Relaxed structures: RuSi

In RuSi, every Ru atom was replaced by Ni, Mo, Ir or Pt. Each began in the structure of RuSi, and the atoms and the lattice relaxed within its symmetry.

NiSi (P213), held on the lattice of RuSi, relaxed in PBEsol (VASP):
{"group": "P2_13", "cell": {"a": 4.69}, "sites": [["Ni", "4a", 0.1115, 0.8885, 0.3885], ["Si", "4a", 0.0935, 0.4065, 0.5935]]}
